Computed properties of CaIn2SnO6 (R3)

The starting structure is a calculated one from the Alexandria database (agm004949105).

Our DFT code relaxed the cell in r2SCAN, with our DFT code's soft PAW datasets, plane waves to 500 eV, Gaussian smearing of 0.02 eV. That geometry also served for the hybrid HSE06 (our DFT code). A copy was also relaxed with PBEsol (our DFT code) and the machine-learned potential MACE-MPA-0.

Computing times, on virtual CPUs of a shared AMD EPYC server
Method | k-points | One run
r2SCAN (our DFT code) | 6×6×6 | 60 s on 1 CPU
PBEsol (our DFT code) | 6×6×6 | 32 s on 1 CPU
r2SCAN+D3(BJ) (our DFT code) | 6×6×6 | 2.2 min on 1 CPU
MS-PBEl (VASP) | 6×6×6 | not given
HSE06 (our DFT code) | 3×3×3 | 48 s on 1 CPU
HISS (our DFT code) | 3×3×3 | 58 s on 1 CPU
HSE06+BSE (VASP) | 6×6×6 | not given
MACE-MPA-0 | n/a | under 1 s on 1 CPU
One run is the wall time to compute the 10-atom cell from scratch, at fixed geometry with those k-points, plus any analysis of its bands, orbitals and charges, which differs between methods. The time of a method with +BSE in its name includes its semilocal bands and screening, but not the run whose gap it borrows.

The crystal is trigonal, R3 (No. 146, hexagonal axes), with a = 5.531 Å, c = 14.740 Å. Its sites are O 9b (0.0128, 0.3215, 0.1158), 9b (0.3103, 0.3738, 0.2753); Ca 3a (0, 0, 0.9998); In 3a (0, 0, 0.2154), 3a (0, 0, 0.7204); Sn 3a (0, 0, 0.5126). Ca has 6 O at 2.26 to 2.44 Å; In has 6 O at 2.11 to 2.28 Å; Sn has 6 O at 2.07 to 2.11 Å.

Property | Method and value
Band gap (eV) | r2SCAN gives 2.40, HSE06 gives 3.35, PBEsol gives 1.75
Formation energy (eV/atom) | r2SCAN gives −2.140, PBEsol gives −1.968, MACE-MPA-0 gives −2.050
Volume per atom (Å³) | r2SCAN gives 13.02, PBEsol gives 13.00, MACE-MPA-0 gives 13.50
Mean static permittivity | r2SCAN gives 11.3, PBEsol gives 12.2
Bulk modulus (GPa) | PBEsol gives 149, MACE-MPA-0 gives 135
Harmonic-mean electron mass (m_e) | r2SCAN gives 0.264, PBEsol gives 0.241

In r2SCAN the gap is indirect; the valence edge is mainly O p; the conduction edge is mainly In s and O s. The hybrid HISS in our DFT code disagrees on the band gap, giving 4.31 eV. Excitons were added by the Bethe-Salpeter equation (HSE06+BSE, in VASP), on r2SCAN bands moved rigidly to the gap of HSE06. The equation's k-mesh and limited bands can put its refractive index 5% off, or 10% near the absorption edge. HSE06's gap is often 1 to 3 eV too narrow in a wide-gap crystal, and about 1 eV in a thin film, which puts the excitons too low by as much, and an index up to 15% too high. In HSE06+BSE, the mean refractive index at 589 nm is 2.10.

At 0 K, r2SCAN finds no imaginary vibration at the zone centre.